Relaxed structures from a DFT study of P on O's site in BeO (P63mc)

They can include metastable forms and reference structures, such as a clean host or a free molecule. Learned potentials proposed many of the starting structures, and made any amorphous part.

A periodic cell (Be52O51P, net moment 1 μB), relaxed in DD-RSH-CAM:
104
Lattice="6.7271 6.991 0 -2.6908 9.3213 0 4.0363 2.3303 8.741" pbc="T T T"
Be 2.702 10.874 0.004
Be 1.338 13.198 0
Be 4.032 13.22 0.004
P 6.772 8.556 1.597
O 1.346 3.924 1.657
O 4.019 3.865 1.652
O 0.015 6.198 1.652
O 2.69 6.218 1.652
O 5.332 6.195 1.66
O -1.275 8.445 1.659
O 1.341 8.535 1.651
O 3.966 8.535 1.659
O 0.077 10.841 1.659
O 2.712 10.878 1.654
O 5.329 10.995 1.658
O 4.009 13.243 1.654
Be 2.676 3.079 2.19
Be 4.005 5.394 2.183
Be 1.362 5.457 2.184
Be 0.032 7.714 2.191
Be 2.644 7.768 2.186
Be 1.399 10.091 2.184
Be 4.049 10.112 2.19
Be 2.687 12.431 2.182
Be 5.346 12.499 2.186
Be 4.036 14.781 2.189
Be 5.098 7.641 2.343
Be -1.12 9.909 2.307
Be 6.65 10.385 2.316
O 2.683 3.095 3.843
O 1.35 5.447 3.833
O 4.028 5.428 3.836
O 2.684 7.771 3.838
O 1.366 10.087 3.834
O 4.048 10.1 3.843
O 2.692 12.429 3.833
O 5.379 12.451 3.841
O 4.038 14.771 3.839
O 5.32 7.741 3.908
O 8.142 7.715 3.923
O 0.014 7.753 3.85
O 6.716 10.179 3.917
Be 6.739 8.549 4.331
Be 1.353 3.906 4.391
Be 4.032 3.875 4.358
Be 2.683 6.222 4.365
Be 5.382 6.194 4.394
Be 1.346 8.541 4.383
Be 4.011 8.558 4.413
Be 0.028 10.861 4.393
Be 2.699 10.867 4.358
Be 5.363 10.904 4.414
Be 4.04 13.219 4.36
Be 6.733 13.205 4.384
Be 5.396 15.507 4.417
O 4.04 3.884 6.005
O 2.68 6.231 5.997
O 5.399 6.214 6.011
O 1.343 8.548 6.03
O 6.732 8.548 6.01
O 9.43 8.535 6.019
O 4.03 8.551 6.04
O 2.695 10.858 5.992
O 5.37 10.886 6.043
O 8.072 10.89 6.016
O 4.054 13.213 5.994
O 6.734 13.205 6.031
O 5.384 15.518 6.05
Be 2.667 3.092 6.501
Be 4.035 5.478 6.491
Be 5.391 7.773 6.547
Be 6.727 10.1 6.547
Be 2.731 12.407 6.484
Be 2.686 7.776 6.564
Be 8.072 7.763 6.55
Be 1.351 10.101 6.558
Be 4.034 10.1 6.566
Be 5.388 12.435 6.563
Be 8.079 12.434 6.559
Be 4.037 14.749 6.565
Be 6.732 14.756 6.572
O 4.035 5.505 8.085
O 9.373 10.073 8.104
O 2.756 12.393 8.078
O 6.718 5.426 8.215
O 2.685 7.785 8.206
O 5.388 7.773 8.198
O 8.067 7.759 8.205
O 4.046 10.091 8.204
O 6.726 10.095 8.198
O 5.401 12.427 8.207
O 8.085 12.43 8.212
O 6.73 14.759 8.218
O 8.074 17.102 8.212
Be 4.051 3.89 8.382
Be 5.368 6.217 8.722
Be 4.041 8.545 8.734
Be 6.727 8.544 8.731
Be 9.409 8.556 8.722
Be 2.707 10.877 8.731
Be 5.387 10.871 8.733
Be 8.076 10.869 8.723
Be 4.041 13.184 8.73
Be 9.425 13.221 8.731

A periodic cell (Be52O51P, charge -1), relaxed in DD-RSH-CAM:
104
Lattice="6.7271 6.991 0 -2.6908 9.3213 0 4.0363 2.3303 8.741" pbc="T T T"
Be -1.338 8.56 0.004
Be -0.004 10.854 0.006
Be 2.707 10.871 0.011
Be 5.401 10.882 0.005
Be 1.333 13.197 0.005
Be 4.034 13.222 0.011
O 2.688 6.231 1.649
O 4.016 3.848 1.652
O 1.391 3.992 1.653
O 5.288 6.124 1.653
O 0.015 6.211 1.65
O -1.275 8.452 1.657
O 1.335 8.533 1.651
O 3.921 8.533 1.652
P 6.73 8.546 1.656
O 0.125 10.839 1.657
O 2.733 10.877 1.655
O 5.349 11.003 1.656
O 4.015 13.241 1.655
Be 2.662 3.073 2.181
Be 3.994 5.381 2.181
Be 1.37 5.478 2.183
Be 0.023 7.727 2.189
Be 2.646 7.771 2.185
Be 1.417 10.09 2.182
Be 4.082 10.091 2.182
Be 2.691 12.429 2.177
Be 5.354 12.495 2.184
Be 4.021 14.801 2.18
Be 5.155 7.641 2.279
Be -1.12 9.964 2.285
Be 6.728 10.361 2.282
O 2.683 3.092 3.843
O 4.015 5.416 3.841
O 1.349 5.458 3.84
O 2.672 7.77 3.845
O 1.377 10.086 3.838
O 4.054 10.098 3.843
O 2.694 12.427 3.832
O 5.377 12.459 3.843
O 4.033 14.772 3.839
O 5.29 7.72 3.923
O 8.161 7.709 3.927
O 0.012 7.754 3.853
O 6.724 10.203 3.925
Be 6.727 8.546 4.244
Be 1.351 3.909 4.391
Be 4.028 3.871 4.358
Be 2.682 6.223 4.367
Be 5.369 6.198 4.389
Be 1.345 8.542 4.384
Be 4.013 8.546 4.404
Be 0.028 10.859 4.392
Be 2.707 10.865 4.357
Be 5.373 10.905 4.403
Be 4.038 13.223 4.358
Be 6.732 13.208 4.384
Be 5.393 15.512 4.409
O 4.038 3.881 6.001
O 2.68 6.232 6.002
O 5.396 6.208 6.015
O 1.34 8.547 6.034
O 6.729 8.548 6
O 9.431 8.532 6.018
O 4.024 8.553 6.042
O 2.694 10.859 5.995
O 5.368 10.887 6.041
O 8.074 10.895 6.016
O 4.051 13.212 5.997
O 6.733 13.205 6.034
O 5.381 15.515 6.05
Be 2.666 3.091 6.507
Be 4.036 5.471 6.503
Be 5.392 7.775 6.538
Be 8.062 7.767 6.541
Be 6.727 10.092 6.538
Be 2.722 12.41 6.495
Be 2.687 7.776 6.568
Be 1.348 10.102 6.564
Be 4.033 10.101 6.566
Be 5.386 12.432 6.566
Be 8.081 12.432 6.566
Be 4.032 14.749 6.568
Be 6.728 14.757 6.575
O 4.033 5.503 8.088
O 9.362 10.064 8.091
O 2.751 12.393 8.083
O 6.718 5.423 8.216
O 2.684 7.786 8.207
O 5.384 7.776 8.192
O 8.059 7.754 8.197
O 4.042 10.095 8.203
O 6.721 10.095 8.191
O 5.402 12.428 8.206
O 8.087 12.43 8.213
O 6.73 14.758 8.219
O 8.072 17.101 8.213
Be 4.038 3.883 8.457
Be 5.365 6.215 8.739
Be 4.041 8.548 8.734
Be 6.723 8.546 8.728
Be 9.401 8.555 8.74
Be 5.387 10.871 8.734
Be 8.08 10.862 8.739

A periodic cell (Be52O51P, charge +3), relaxed in DD-RSH-CAM:
104
Lattice="6.7271 6.991 0 -2.6908 9.3213 0 4.0363 2.3303 8.741" pbc="T T T"
Be -1.359 8.389 0.059
P 0.946 1.476 1.405
O 1.426 4.021 1.628
O 0.038 6.163 1.632
O 5.401 6.194 1.639
O 2.729 6.252 1.64
O 1.318 8.537 1.643
O 4.062 8.531 1.631
O 5.412 10.86 1.612
O -0.092 11.027 1.597
O 4.004 13.096 1.644
O 4.065 3.888 1.654
O -1.338 8.218 1.677
O 2.663 10.835 1.653
Be 6.798 10.314 2.147
Be 3.976 14.567 2.146
Be 2.714 3.244 2.199
Be 4.023 5.423 2.16
Be 1.392 5.498 2.18
Be 0.049 7.646 2.209
Be 2.669 7.777 2.17
Be 1.393 10.024 2.211
Be 4.072 10.085 2.166
Be 2.679 12.368 2.158
Be 5.405 12.402 2.157
Be 5.103 7.59 2.279
Be 5.044 16.318 2.657
O 2.703 3.103 3.835
O 1.368 5.438 3.827
O 4.052 5.432 3.826
O 2.705 7.776 3.813
O 5.398 7.755 3.798
O 1.338 10.076 3.811
O 4.052 10.087 3.805
O 6.761 10.079 3.774
O 5.405 12.412 3.808
O 4.071 14.769 3.802
O 0.021 7.731 3.861
O 2.685 12.424 3.917
O 8.093 7.654 3.979
Be 4.008 3.903 4.261
Be 2.699 10.8 4.323
Be 5.393 10.862 4.346
Be 4.108 13.205 4.317
Be 1.347 3.894 4.355
Be 2.685 6.231 4.352
Be 5.404 6.204 4.364
Be 1.355 8.515 4.383
Be 4.028 8.555 4.374
Be 6.738 8.551 4.39
Be 0.018 10.843 4.377
Be 6.756 13.174 4.376
Be 5.455 15.438 4.531
O 2.688 6.234 5.981
O 5.411 6.236 5.974
O 1.347 8.541 6.02
O 9.423 8.526 6.008
O 4.044 8.551 6.001
O 6.734 8.558 6.008
O 2.691 10.855 5.984
O 5.381 10.872 5.995
O 8.065 10.873 5.988
Be 2.723 12.402 5.984
O 4.051 13.208 5.982
O 6.732 13.188 6.018
O 5.394 15.497 6.085
O 4.058 3.878 6.174
Be 4.047 5.584 6.476
Be 2.694 7.784 6.542
Be 5.396 7.801 6.535
Be 9.318 10.033 6.493
Be 4.047 10.095 6.541
Be 6.716 10.106 6.543
Be 5.401 12.41 6.525
Be 8.076 12.429 6.533
Be 4.034 14.767 6.546
Be 8.068 7.757 6.555
Be 1.343 10.079 6.55
Be 6.75 14.729 6.578
Be 3.976 3.941 7.9
O 4.041 5.51 8.093
O 9.392 10.097 8.144
O 6.725 5.46 8.176
O 2.694 7.773 8.191
O 5.398 7.798 8.17
O 8.081 7.778 8.2
O 4.021 10.111 8.192
O 6.721 10.119 8.191
O 5.363 12.433 8.192
O 8.078 12.427 8.19
O 6.726 14.737 8.213
O 8.069 17.074 8.206
O 2.55 12.51 8.625
Be 5.396 6.281 8.695
Be 4.049 8.532 8.718
Be 9.422 8.544 8.7
Be 6.735 8.571 8.717
Be 5.369 10.866 8.723
Be 8.068 10.884 8.705
Be 6.743 13.19 8.723
Be 9.419 13.213 8.698
Be 4.159 13.301 8.659
Be 8.068 15.488 8.714
Be 5.405 15.558 8.713

A periodic cell (Be52O51P, charge +2, net moment 3 μB), relaxed in DD-RSH-CAM:
104
Lattice="6.7271 6.991 0 -2.6908 9.3213 0 4.0363 2.3303 8.741" pbc="T T T"
Be 2.701 10.88 0.004
Be 1.347 13.193 0
Be 4.03 13.208 0.003
P 6.732 8.543 1.473
O 1.362 3.922 1.664
O 4.024 3.862 1.665
O 0.009 6.206 1.658
O 2.698 6.22 1.661
O 5.339 6.182 1.664
O -1.316 8.512 1.661
O 1.338 8.542 1.658
O 3.995 8.535 1.659
O 0.046 10.857 1.666
O 2.716 10.877 1.663
O 5.378 10.925 1.66
O 4.023 13.226 1.663
Be 2.704 3.1 2.213
Be 4 5.375 2.197
Be 1.375 5.487 2.193
Be 0.03 7.717 2.194
Be 2.634 7.769 2.193
Be 1.418 10.093 2.191
Be 4.039 10.11 2.208
Be 2.692 12.429 2.195
Be 5.351 12.492 2.191
Be 4.028 14.753 2.208
Be 5.016 7.56 2.345
Be -0.981 9.883 2.348
Be 6.728 10.519 2.347
O 1.346 5.443 3.836
O 0.004 7.761 3.84
O 2.686 7.771 3.837
O 1.356 10.091 3.835
O 4.044 10.096 3.844
O 5.383 12.435 3.835
O 4.04 14.762 3.844
O 2.697 3.105 3.869
O 4.032 5.421 3.861
O 5.348 7.749 3.863
O 8.106 7.745 3.865
O 6.727 10.137 3.864
O 2.688 12.43 3.86
Be 1.362 3.908 4.399
Be 4.043 3.877 4.368
Be 2.68 6.226 4.373
Be 5.393 6.188 4.398
Be 1.342 8.541 4.389
Be 6.729 8.545 4.38
Be 4.008 8.56 4.412
Be 0.032 10.871 4.399
Be 2.696 10.865 4.37
Be 5.353 10.895 4.412
Be 4.046 13.209 4.37
Be 6.728 13.206 4.389
Be 5.387 15.498 4.414
O 2.683 6.231 6.009
O 5.397 6.222 6.015
O 1.342 8.549 6.031
O 4.036 8.545 6.035
O 6.729 8.546 6.01
O 9.414 8.528 6.016
O 2.697 10.856 6.008
O 5.377 10.877 6.034
O 8.061 10.881 6.016
O 4.057 13.206 6.009
O 6.734 13.204 6.031
O 5.379 15.525 6.037
O 4.037 3.883 6.14
Be 4.036 5.541 6.492
Be 9.331 10.046 6.497
Be 2.785 12.373 6.486
Be 8.064 7.75 6.561
Be 2.681 7.784 6.561
Be 5.388 7.78 6.558
Be 1.347 10.089 6.559
Be 4.042 10.089 6.565
Be 6.713 10.098 6.557
Be 5.4 12.43 6.563
Be 8.071 12.438 6.559
Be 4.045 14.752 6.565
Be 6.73 14.755 6.568
Be 4.041 3.883 7.942
O 4.036 5.478 8.137
O 9.385 10.077 8.14
O 2.73 12.405 8.136
O 6.722 5.427 8.219
O 2.686 7.777 8.21
O 5.387 7.772 8.207
O 8.066 7.756 8.211
O 4.039 10.092 8.209
O 6.723 10.097 8.206
O 5.397 12.428 8.213
O 8.083 12.427 8.214
O 6.73 14.757 8.217
O 8.072 17.095 8.216
Be 5.396 6.231 8.717
Be 4.037 8.543 8.734
Be 6.728 8.546 8.734
Be 9.404 8.521 8.718
Be 2.702 10.853 8.719
Be 5.38 10.874 8.734
Be 8.051 10.878 8.717
Be 4.064 13.2 8.72
Be 9.407 13.23 8.72

A periodic cell (Be52O51P, charge +3), relaxed in HSE06:
104
Lattice="6.7271 6.991 0 -2.6908 9.3213 0 4.0363 2.3303 8.741" pbc="T T T"
Be -1.358 8.398 0.049
P 0.918 1.475 1.404
O 1.428 4.013 1.625
O 0.039 6.162 1.63
O 5.409 6.191 1.635
O 2.731 6.252 1.639
O 1.319 8.535 1.641
O 4.068 8.536 1.627
O 5.404 10.858 1.607
O -0.094 11.013 1.611
O 4.005 13.086 1.643
O 4.066 3.885 1.657
O -1.336 8.223 1.666
O 2.657 10.832 1.655
Be 6.792 10.317 2.143
Be 3.977 14.562 2.142
Be 2.713 3.234 2.205
Be 4.026 5.425 2.163
Be 1.393 5.498 2.18
Be 0.052 7.649 2.207
Be 2.675 7.781 2.169
Be 1.376 10.025 2.21
Be 4.066 10.087 2.164
Be 2.677 12.365 2.17
Be 5.408 12.4 2.157
Be 5.126 7.6 2.269
Be 5.023 16.309 2.661
O 2.702 3.103 3.84
O 1.369 5.439 3.824
O 4.054 5.437 3.829
O 2.707 7.778 3.812
O 5.407 7.76 3.798
O 1.337 10.078 3.813
O 4.054 10.087 3.803
O 6.762 10.075 3.769
O 5.407 12.412 3.807
O 4.072 14.775 3.798
O 0.023 7.732 3.857
O 2.686 12.426 3.922
O 8.093 7.666 3.974
Be 4.006 3.908 4.28
Be 2.699 10.798 4.325
Be 5.396 10.861 4.343
Be 4.11 13.208 4.319
Be 1.347 3.895 4.354
Be 2.686 6.232 4.352
Be 5.406 6.209 4.364
Be 1.357 8.518 4.381
Be 4.033 8.554 4.372
Be 6.74 8.555 4.392
Be 0.019 10.847 4.375
Be 6.757 13.174 4.377
Be 5.458 15.441 4.527
O 2.686 6.235 5.982
O 5.415 6.238 5.976
O 1.346 8.541 6.019
O 9.424 8.525 6.008
O 4.046 8.55 6
O 6.737 8.559 6.011
O 2.691 10.852 5.988
O 5.382 10.871 5.991
O 8.061 10.876 5.988
Be 2.722 12.403 5.984
O 4.053 13.211 5.986
O 6.73 13.189 6.018
O 5.395 15.5 6.087
O 4.051 3.883 6.158
Be 4.048 5.585 6.476
Be 2.694 7.785 6.542
Be 5.397 7.801 6.538
Be 9.316 10.035 6.493
Be 4.049 10.095 6.54
Be 6.716 10.107 6.547
Be 5.4 12.409 6.529
Be 8.075 12.431 6.534
Be 8.07 7.758 6.558
Be 1.343 10.078 6.552
Be 6.751 14.729 6.579
Be 4.035 14.767 6.551
Be 3.98 3.939 7.892
O 4.042 5.509 8.101
O 9.393 10.097 8.149
O 6.724 5.455 8.182
O 2.696 7.775 8.19
O 5.399 7.798 8.172
O 8.081 7.775 8.203
O 4.023 10.112 8.189
O 6.722 10.118 8.194
O 5.362 12.429 8.194
O 8.077 12.427 8.188
O 6.724 14.736 8.213
O 8.068 17.073 8.203
O 2.554 12.5 8.601
Be 5.397 6.277 8.698
Be 4.05 8.535 8.718
Be 9.423 8.543 8.7
Be 6.737 8.569 8.72
Be 5.369 10.866 8.724
Be 8.068 10.885 8.706
Be 6.739 13.189 8.727
Be 9.416 13.214 8.697
Be 4.144 13.287 8.666
Be 8.067 15.489 8.715
Be 5.403 15.554 8.719

A periodic cell (Be52O51P, charge +3), relaxed in DD-RSH-CAM:
104
Lattice="6.7271 6.991 0 -2.6908 9.3213 0 4.0363 2.3303 8.741" pbc="T T T"
Be -1.353 8.392 0.06
P 0.738 1.522 1.298
O 1.41 4.016 1.635
O 0.038 6.164 1.633
O 2.734 6.234 1.643
O 5.395 6.177 1.643
O 4.09 8.523 1.636
O 5.396 10.893 1.609
O -0.272 10.956 1.648
O 4.039 3.849 1.665
O -1.269 8.291 1.687
O 1.358 8.519 1.652
O 2.688 10.839 1.662
O 4.013 13.153 1.664
Be 2.676 3.213 2.221
Be 4.031 5.404 2.166
Be 1.394 5.497 2.182
Be 0.075 7.628 2.21
Be 2.71 7.748 2.177
Be 4.099 10.08 2.171
Be 6.766 10.377 2.161
Be 2.688 12.393 2.174
Be 5.386 12.431 2.164
Be 4.025 14.663 2.199
Be 5.171 7.584 2.28
Be 1.538 9.954 2.256
Be -1.21 9.57 2.512
O 2.696 3.097 3.847
O 1.362 5.436 3.826
O 4.045 5.423 3.832
O 5.395 7.744 3.813
O 2.708 7.768 3.817
O 1.353 10.066 3.815
O 4.056 10.08 3.809
O 6.753 10.081 3.76
O 5.4 12.407 3.816
O 4.056 14.732 3.839
O 0.022 7.731 3.856
O 2.683 12.412 3.933
O 8.115 7.672 3.954
Be 4.001 3.902 4.293
Be 2.683 6.225 4.349
Be 2.711 10.795 4.335
Be 4.102 13.203 4.328
Be 1.339 3.892 4.355
Be 5.411 6.193 4.364
Be 1.354 8.5 4.394
Be 4.039 8.539 4.377
Be 6.741 8.53 4.363
Be 0.025 10.847 4.392
Be 5.389 10.859 4.354
Be 6.746 13.173 4.381
Be 5.404 15.441 4.481
O 2.673 6.238 5.976
O 5.407 6.235 5.979
O 1.341 8.541 6.024
O 4.04 8.547 6.007
O 9.422 8.517 6.01
O 6.737 8.55 5.997
O 2.691 10.848 5.989
O 5.379 10.868 6.002
O 8.054 10.87 5.984
Be 2.72 12.394 5.97
O 4.044 13.194 6.001
O 6.722 13.187 6.025
O 4.042 3.874 6.138
O 5.382 15.495 6.066
Be 4.037 5.61 6.455
Be 2.684 7.786 6.546
Be 5.397 7.799 6.532
Be 9.29 10.017 6.483
Be 4.049 10.088 6.545
Be 6.713 10.096 6.541
Be 5.393 12.406 6.537
Be 8.065 12.429 6.536
Be 4.03 14.759 6.546
Be 8.062 7.742 6.553
Be 1.342 10.076 6.56
Be 6.736 14.733 6.575
Be 3.947 3.955 7.816
O 4.022 5.52 8.058
O 9.386 10.096 8.127
O 6.711 5.44 8.195
O 2.687 7.781 8.194
O 5.398 7.792 8.172
O 8.078 7.761 8.201
O 4.025 10.112 8.196
O 6.723 10.11 8.193
O 5.342 12.432 8.219
O 8.068 12.427 8.193
O 6.722 14.74 8.219
O 8.074 17.079 8.213
O 2.51 12.528 8.555
Be 5.386 6.275 8.692
Be 4.048 8.53 8.717
Be 9.418 8.531 8.713
Be 6.739 8.558 8.72
Be 5.378 10.861 8.725
Be 8.07 10.881 8.708
Be 6.733 13.196 8.727
Be 9.406 13.223 8.689
Be 4.097 13.268 8.663
Be 5.394 15.539 8.728
Be 8.062 15.504 8.736

A periodic cell (Be52O51P, atomic moments summing to 0.7 μB), relaxed in r2SCAN:
104
Lattice="6.7271 6.991 0 -2.6908 9.3213 0 4.0363 2.3303 8.741" pbc="T T T"
Be 2.707 10.872 0.003
Be 1.339 13.197 0
Be 4.032 13.217 0.002
O 2.683 6.219 1.648
P 6.724 8.503 1.6
O 1.366 3.937 1.656
O 4.028 3.87 1.652
O 0.002 6.214 1.651
O 5.322 6.177 1.654
O -1.311 8.518 1.654
O 1.324 8.537 1.651
O 3.913 8.541 1.654
O 0.131 10.863 1.654
O 2.734 10.883 1.652
O 5.381 10.931 1.657
O 4.027 13.233 1.653
Be 2.697 3.088 2.188
Be 4.007 5.401 2.184
Be 1.363 5.475 2.184
Be 0.009 7.744 2.191
Be 2.63 7.765 2.189
Be 1.423 10.091 2.184
Be 4.053 10.09 2.19
Be 2.695 12.432 2.18
Be 5.358 12.48 2.185
Be 4.023 14.79 2.188
Be 5.112 7.684 2.302
Be -1.069 10.022 2.309
Be 6.74 10.4 2.339
O 2.687 3.095 3.842
O 1.345 5.443 3.833
O 4.021 5.423 3.837
O 0.003 7.755 3.845
O 2.671 7.766 3.844
O 1.371 10.087 3.836
O 4.05 10.091 3.841
O 2.694 12.427 3.83
O 5.379 12.439 3.835
O 4.034 14.771 3.835
O 5.307 7.734 3.919
O 8.142 7.729 3.916
O 6.726 10.16 3.907
Be 6.726 8.53 4.327
Be 1.362 3.901 4.397
Be 4.034 3.876 4.359
Be 2.682 6.22 4.368
Be 5.372 6.196 4.39
Be 1.34 8.541 4.384
Be 4.006 8.546 4.413
Be 0.034 10.865 4.399
Be 2.703 10.866 4.36
Be 5.361 10.893 4.408
Be 4.039 13.217 4.357
Be 6.73 13.203 4.38
Be 5.39 15.512 4.405
O 4.037 3.879 6.005
O 2.68 6.225 6.004
O 5.393 6.208 6.017
O 1.338 8.544 6.031
O 4.023 8.545 6.045
O 6.728 8.543 6.008
O 9.428 8.528 6.015
O 2.694 10.856 5.996
O 5.368 10.879 6.036
O 8.066 10.887 6.011
O 4.054 13.21 5.993
O 6.732 13.201 6.028
O 5.381 15.517 6.043
Be 2.661 3.085 6.5
Be 4.034 5.465 6.498
Be 5.386 7.768 6.547
Be 8.068 7.76 6.548
Be 6.721 10.093 6.546
Be 2.727 12.406 6.485
Be 2.681 7.77 6.566
Be 1.349 10.098 6.56
Be 4.03 10.095 6.567
Be 5.387 12.43 6.561
Be 8.077 12.429 6.559
Be 4.035 14.748 6.562
Be 6.728 14.753 6.569
O 4.034 5.49 8.105
O 9.357 10.062 8.093
O 2.752 12.392 8.085
O 6.72 5.424 8.214
O 2.683 7.775 8.211
O 5.381 7.767 8.2
O 8.06 7.754 8.2
O 4.036 10.09 8.208
O 6.716 10.091 8.194
O 5.402 12.424 8.205
O 8.085 12.423 8.21
O 6.729 14.757 8.216
O 8.071 17.1 8.212
Be 4.038 3.871 8.401
Be 5.372 6.211 8.723
Be 4.036 8.543 8.734
Be 6.721 8.542 8.729
Be 9.399 8.55 8.726
Be 2.698 10.886 8.727
Be 5.381 10.87 8.735
Be 8.065 10.862 8.73
Be 4.045 13.188 8.732
Be 9.429 13.207 8.727
